Crystal record: SrCaPtAu (F-43m)

The starting structure is a calculated one from the Alexandria database (agm001300783).

Method
We optimised the atoms and lattice with plane-wave r2SCAN in our DFT code, keeping the symmetry. For comparison we relaxed it with the hybrid HSE06 (our DFT code).

Computing times, on virtual CPUs of a shared AMD EPYC server
Method | k-points | One run
r2SCAN (our DFT code) | 10×10×10 | 46 s on 1 CPU
LAK (VASP) | 10×10×10 | not given
HSE06 (our DFT code) | 8×8×8 | 41 s on 6 CPUs
HISS+SOC (our DFT code) | 8×8×8 | 2 min on 16 CPUs
One run is the wall time to compute the 4-atom cell from scratch, at fixed geometry with those k-points, plus any analysis of its bands, orbitals and charges, which differs between methods.

The plasma energy is the unscreened one, from the bands' slopes on the Fermi surface, which was sampled on a fine grid of its own, and not on the k-mesh. It is not the plasmon's energy, which is shifted by transitions between bands. Among metals that have been measured, Drude fits to optical data mostly come within 10% of such values for simple and noble metals. They are up to about 40% lower for transition metals and their compounds, and lower still for strongly correlated ones. Spin-orbit coupling can matter with Au and Pt: in tests on metals with 5d elements, it lowered the plasma energy by 5% typically and 17% at most. The resistivity is only the part that phonons cause in a perfect, ordered crystal, by the Boltzmann equation with harmonic phonons and no thermal expansion. In tests, half of 74 compounds measured 1.1 to 2 times r2SCAN's value, or 1.2 to 2.1 times PBEsol's, in part from their defects. A quarter measured more, carbides often several times as much, and a few about a third less than was computed. Spin-orbit coupling is left out, and can matter with Au or Pt: in tests with Ta, W, Re, Ir and Pt, leaving it out put the resistivity 4 to 36% low. HSE06 tends to make a metal's bands too wide and its moments too large, so a GGA is often nearer to measurement.

Structure
The crystal is cubic (F-43m). Its primitive cell in JSON:
{"lattice_angstrom": [[0.0, 3.6398, 3.6398], [3.6398, 0.0, 3.6398], [3.6398, 3.6398, 0.0]], "species": ["Ca", "Sr", "Pt", "Au"], "fractional": [[0.5, 0.5, 0.5], [0.0, 0.0, 0.0], [0.75, 0.75, 0.75], [0.25, 0.25, 0.25]]}

Stability
At 0 K, r2SCAN finds no imaginary vibration in a supercell of 32 atoms.

Properties
Formation energy (eV/atom): r2SCAN gives −0.824, HSE06 gives −0.750
Volume per atom (Å³): r2SCAN gives 24.11, HSE06 gives 24.64
Resistivity from phonons at 300 K (mean over directions), in μΩ cm: r2SCAN gives 14.2
Drude plasma energy (mean over directions), in eV: r2SCAN gives 5.55

It has no band gap in r2SCAN. It has none in HSE06 or HISS+SOC either. Local-orbital BLYP in the program SIESTA disagrees on the formation energy, giving −1.040 eV/atom.